Orthorhombic Y3VB7 from first principles

The starting structure is that of Dy3FeB7 (Cmcm), with Fe replaced by V, and Dy replaced by Y.

Method
VASP relaxed the atoms and the lattice in PBE, with PBE PAW potentials (B, V_pv, Y_sv), a 520 eV cutoff, Gaussian smearing of 0.1 eV and 8×8×3 k-points along the computed cell's own vectors. The spins are collinear and spin–orbit coupling is left out, so no moment has an orbital part. An atom's moment is the part within a sphere round it, so the atoms' moments needn't add up to the cell's.

Computing times, on virtual CPUs of a shared server
Method | k-points | Work | Runs | Total CPU time
PBE (VASP) | 8×8×3 | 1 cell of 22 atoms, relaxed | 3 | 2.8 h
A total includes any relaxation, mostly from another method's geometry, and further runs for band edges, spin states, other properties or references, whose cells and meshes can differ.

The PBE formation energy is against the pure elements, each relaxed by the same method, and has no fitted corrections. In a test on known compounds, such values lay typically 0.05 eV per atom from measured enthalpies, and over 0.18 in one case of ten. It doesn't show whether the crystal is stable against other compounds.

Results
Net spin moment of the 22-atom cell: PBE gives 0.00 μB
Formation energy: PBE gives −0.628 eV/atom
Volume: PBE gives 11.72 Å³ per atom

In PBE the state given has no atom with a moment of 0.1 μB or more, and no gap or one of under 0.1 eV. Its spins started with sizes of 2.5 μB on V. The crystal was first relaxed from a start with parallel spins, and one other pattern of signs was then tried at that geometry. That ended with much the same moments as the first. An order that wasn't tried may lie lower. The relaxation kept the symmetry of the atoms and their starting spins. Any distortions of under 0.02 Å were then averaged out.

Structure
The crystal is orthorhombic, Cmcm (No. 63), with a = 3.438 Å, b = 15.928 Å, c = 9.418 Å. These and the sites are of the conventional cell, and the computed one has 22 atoms.

Element | Site | Position | Spin moment in PBE (μB)
B | 8f | 0, 0.2732, 0.0319 | 0.00
B | 8f | 0, 0.3680, 0.1495 | 0.00
B | 8f | 0, 0.4790, 0.0948 | 0.00
B | 4c | 0, 0.5409, 1/4 | 0.00
V | 4c | 0, 0.0528, 3/4 | 0.00
Y | 8f | 0, 0.1059, 0.0597 | 0.00
Y | 4c | 0, 0.2421, 3/4 | 0.00